Relaxed structures: Pt2NiAl3

In Pt2NiAl3, one Al atom in 12 (site 1 of 3) was replaced by Fe, Ga or Hg. All runs used one cell of 24 atoms, in which the atoms and the lattice relaxed.

Pt2NiAl3 (P-4m2), relaxed in HSE03:
{"group": "P-4m2", "cell": {"a": 4.055, "c": 6.018}, "sites": [["Al", "1a", 0, 0, 0], ["Al", "1b", 0.5, 0.5, 0], ["Al", "1d", 0, 0, 0.5], ["Ni", "1c", 0.5, 0.5, 0.5], ["Pt", "2g", 0, 0.5, 0.2475]]}

Pt2NiAl3 (P-4m2), relaxed in HSE06:
{"group": "P-4m2", "cell": {"a": 4.052, "c": 6.016}, "sites": [["Al", "1a", 0, 0, 0], ["Al", "1b", 0.5, 0.5, 0], ["Al", "1d", 0, 0, 0.5], ["Ni", "1c", 0.5, 0.5, 0.5], ["Pt", "2g", 0, 0.5, 0.2478]]}

Fe substituting for Al (site 1 of 3) in Pt2NiAl3 (P-4m2), 1 in 12, spin-polarized, relaxed in r2SCAN:
{"group": "I-4m2", "cell": {"a": 8.135, "c": 11.933}, "sites": [["Al", "2b", 0, 0, 0.5], ["Al", "4f", 0, 0.5, 0.0043], ["Al", "8g", 0.249, 0.249, 0.5], ["Al", "8h", 0.2477, 0.2523, 0.75], ["Fe", "2a", 0, 0, 0], ["Ni", "2c", 0, 0.5, 0.25], ["Ni", "2d", 0, 0.5, 0.75], ["Ni", "4e", 0, 0, 0.2463], ["Pt", "8i", 0, 0.2475, 0.3736], ["Pt", "8i", 0, 0.2533, 0.8775]]}

Fe substituting for Al (site 1 of 3) in Pt2NiAl3 (P-4m2), 1 in 12, spin-polarized, relaxed in PBEsol:
{"group": "I-4m2", "cell": {"a": 8.097, "c": 11.925}, "sites": [["Al", "2b", 0, 0, 0.5], ["Al", "4f", 0, 0.5, 0.0063], ["Al", "8g", 0.2499, 0.2499, 0.5], ["Al", "8h", 0.2471, 0.2529, 0.75], ["Fe", "2a", 0, 0, 0], ["Ni", "2c", 0, 0.5, 0.25], ["Ni", "2d", 0, 0.5, 0.75], ["Ni", "4e", 0, 0, 0.2433], ["Pt", "8i", 0, 0.2462, 0.373], ["Pt", "8i", 0, 0.2544, 0.878]]}

Ga substituting for Al (site 1 of 3) in Pt2NiAl3 (P-4m2), 1 in 12, relaxed in r2SCAN:
{"group": "I-4m2", "cell": {"a": 8.123, "c": 11.982}, "sites": [["Al", "2b", 0, 0, 0.5], ["Al", "4f", 0, 0.5, 0.5023], ["Al", "8g", 0.2492, 0.2492, 0], ["Al", "8h", 0.2488, 0.2512, 0.25], ["Ga", "2a", 0, 0, 0], ["Ni", "2c", 0, 0.5, 0.25], ["Ni", "2d", 0, 0.5, 0.75], ["Ni", "4e", 0, 0, 0.2523], ["Pt", "8i", 0, 0.2498, 0.8739], ["Pt", "8i", 0, 0.2514, 0.3768]]}

Ga substituting for Al (site 1 of 3) in Pt2NiAl3 (P-4m2), 1 in 12, relaxed in PBEsol:
{"group": "I-4m2", "cell": {"a": 8.098, "c": 11.976}, "sites": [["Al", "2b", 0, 0, 0.5], ["Al", "4f", 0, 0.5, 0.5029], ["Al", "8g", 0.249, 0.249, 0], ["Al", "8h", 0.2487, 0.2513, 0.25], ["Ga", "2a", 0, 0, 0], ["Ni", "2c", 0, 0.5, 0.25], ["Ni", "2d", 0, 0.5, 0.75], ["Ni", "4e", 0, 0, 0.2527], ["Pt", "8i", 0, 0.2494, 0.8738], ["Pt", "8i", 0, 0.2516, 0.3769]]}

Ga substituting for Al (site 1 of 3) in Pt2NiAl3 (P-4m2), 1 in 12, relaxed in HSE03:
{"group": "I-4m2", "cell": {"a": 8.101, "c": 12.077}, "sites": [["Al", "2b", 0, 0, 0.5], ["Al", "4f", 0, 0.5, 0.5024], ["Al", "8g", 0.2491, 0.2491, 0], ["Al", "8h", 0.2484, 0.2516, 0.25], ["Ga", "2a", 0, 0, 0], ["Ni", "2c", 0, 0.5, 0.25], ["Ni", "2d", 0, 0.5, 0.75], ["Ni", "4e", 0, 0, 0.2523], ["Pt", "8i", 0, 0.2502, 0.8743], ["Pt", "8i", 0, 0.2513, 0.3776]]}

Ga substituting for Al (site 1 of 3) in Pt2NiAl3 (P-4m2), 1 in 12, relaxed in HSE06:
{"group": "I-4m2", "cell": {"a": 8.093, "c": 12.073}, "sites": [["Al", "2b", 0, 0, 0.5], ["Al", "4f", 0, 0.5, 0.5025], ["Al", "8g", 0.249, 0.249, 0], ["Al", "8h", 0.2483, 0.2517, 0.25], ["Ga", "2a", 0, 0, 0], ["Ni", "2c", 0, 0.5, 0.25], ["Ni", "2d", 0, 0.5, 0.75], ["Ni", "4e", 0, 0, 0.2524], ["Pt", "8i", 0, 0.2501, 0.8741], ["Pt", "8i", 0, 0.2514, 0.3775]]}

Hg substituting for Al (site 1 of 3) in Pt2NiAl3 (P-4m2), 1 in 12, relaxed in r2SCAN:
{"group": "I-4m2", "cell": {"a": 8.164, "c": 12.086}, "sites": [["Al", "2b", 0, 0, 0.5], ["Al", "4f", 0, 0.5, 0.0012], ["Al", "8g", 0.2486, 0.2486, 0], ["Al", "8h", 0.2456, 0.2544, 0.25], ["Hg", "2a", 0, 0, 0], ["Ni", "2c", 0, 0.5, 0.25], ["Ni", "2d", 0, 0.5, 0.75], ["Ni", "4e", 0, 0, 0.2507], ["Pt", "8i", 0, 0.2501, 0.3773], ["Pt", "8i", 0, 0.2631, 0.8686]]}

Hg substituting for Al (site 1 of 3) in Pt2NiAl3 (P-4m2), 1 in 12, relaxed in PBEsol:
{"group": "I-4m2", "cell": {"a": 8.13, "c": 12.09}, "sites": [["Al", "2b", 0, 0, 0.5], ["Al", "4f", 0, 0.5, 0.0014], ["Al", "8g", 0.2477, 0.2477, 0], ["Al", "8h", 0.2451, 0.2549, 0.25], ["Hg", "2a", 0, 0, 0], ["Ni", "2c", 0, 0.5, 0.25], ["Ni", "2d", 0, 0.5, 0.75], ["Ni", "4e", 0, 0, 0.2503], ["Pt", "8i", 0, 0.2498, 0.3775], ["Pt", "8i", 0, 0.2629, 0.8684]]}

Hg substituting for Al (site 1 of 3) in Pt2NiAl3 (P-4m2), 1 in 12, relaxed in HSE03:
{"group": "I-4m2", "cell": {"a": 8.12, "c": 12.239}, "sites": [["Al", "2b", 0, 0, 0.5], ["Al", "4f", 0, 0.5, 0.0007], ["Al", "8g", 0.2476, 0.2476, 0], ["Al", "8h", 0.2446, 0.2554, 0.25], ["Hg", "2a", 0, 0, 0], ["Ni", "2c", 0, 0.5, 0.25], ["Ni", "2d", 0, 0.5, 0.75], ["Ni", "4e", 0, 0, 0.2505], ["Pt", "8i", 0, 0.2501, 0.3785], ["Pt", "8i", 0, 0.2638, 0.8686]]}

Hg substituting for Al (site 1 of 3) in Pt2NiAl3 (P-4m2), 1 in 12, relaxed in HSE06:
{"group": "I-4m2", "cell": {"a": 8.107, "c": 12.251}, "sites": [["Al", "2b", 0, 0, 0.5], ["Al", "4f", 0, 0.5, 0.0006], ["Al", "8g", 0.2475, 0.2475, 0], ["Al", "8h", 0.2444, 0.2556, 0.25], ["Hg", "2a", 0, 0, 0], ["Ni", "2c", 0, 0.5, 0.25], ["Ni", "2d", 0, 0.5, 0.75], ["Ni", "4e", 0, 0, 0.2505], ["Pt", "8i", 0, 0.2502, 0.3785], ["Pt", "8i", 0, 0.2637, 0.8684]]}
